Relaxed structures: HgGeS

Superlattices of HgGeS and HgGeSe were built with (100) interfaces. Each has n planes of S and then n of Se, and n was varied. Indices refer to the conventional cell of the ordered crystal (Pmmn). Each stands free: its atoms and lattice relaxed, so the two kinds of layer share one in-plane lattice. The two pure crystals are given unstrained, in the same structure.

HgGeS (Pmmn), unstable to distortion according to a learned potential, relaxed in optPBE-vdW (VASP):
{"group": "Pmmn", "origin": 2, "cell": {"a": 3.605, "b": 5.577, "c": 8.049}, "sites": [["Ge", "2a", 0.25, 0.25, 0.8986], ["Hg", "2b", 0.25, 0.75, 0.4508], ["S", "2b", 0.25, 0.75, 0.8952]]}

HgGeS (Pmmn), unstable to distortion according to a learned potential, relaxed in r2SCAN (VASP) (doubtful: it relaxed to a cell whose proportions differ from the given one's by over 8%):
{"group": "Pmmn", "origin": 2, "cell": {"a": 3.527, "b": 5.442, "c": 7.899}, "sites": [["Ge", "2a", 0.25, 0.25, 0.8938], ["Hg", "2b", 0.25, 0.75, 0.452], ["S", "2b", 0.25, 0.75, 0.8987]]}

Hg2Ge2SeS (Pmm2), 1 + 1 superlattice, relaxed in optPBE-vdW (VASP) (doubtful: it relaxed to a cell whose proportions differ from the given one's by over 8%):
{"group": "Pmm2", "cell": {"a": 3.683, "b": 5.7, "c": 8.067}, "sites": [["Ge", "1a", 0, 0, 0.0936], ["Ge", "1d", 0.5, 0.5, 0.8963], ["Hg", "1b", 0, 0.5, 0.5546], ["Hg", "1c", 0.5, 0, 0.446], ["S", "1c", 0.5, 0, 0.8906], ["Se", "1b", 0, 0.5, 0.1188]]}

Hg2Ge2SeS (Pmm2), 1 + 1 superlattice, relaxed in r2SCAN (VASP) (doubtful: it relaxed to a cell whose proportions differ from the given one's by over 8%):
{"group": "Pmm2", "cell": {"a": 3.601, "b": 5.57, "c": 7.893}, "sites": [["Ge", "1a", 0, 0, 0.0991], ["Ge", "1d", 0.5, 0.5, 0.8909], ["Hg", "1b", 0, 0.5, 0.5524], ["Hg", "1c", 0.5, 0, 0.4483], ["S", "1c", 0.5, 0, 0.8941], ["Se", "1b", 0, 0.5, 0.1153]]}

HgGeSe (Pmmn), unstable to distortion according to a learned potential, relaxed in optPBE-vdW (VASP) (doubtful: it relaxed to a cell whose proportions differ from the given one's by over 8%):
{"group": "Pmmn", "origin": 2, "cell": {"a": 3.769, "b": 5.804, "c": 8.072}, "sites": [["Ge", "2a", 0.25, 0.25, 0.9027], ["Hg", "2b", 0.25, 0.75, 0.4396], ["Se", "2b", 0.25, 0.75, 0.8777]]}

HgGeSe (Pmmn), unstable to distortion according to a learned potential, relaxed in r2SCAN (VASP) (doubtful: it relaxed to a cell whose proportions differ from the given one's by over 8%):
{"group": "Pmmn", "origin": 2, "cell": {"a": 3.693, "b": 5.673, "c": 7.863}, "sites": [["Ge", "2a", 0.25, 0.25, 0.8962], ["Hg", "2b", 0.25, 0.75, 0.4422], ["Se", "2b", 0.25, 0.75, 0.8816]]}
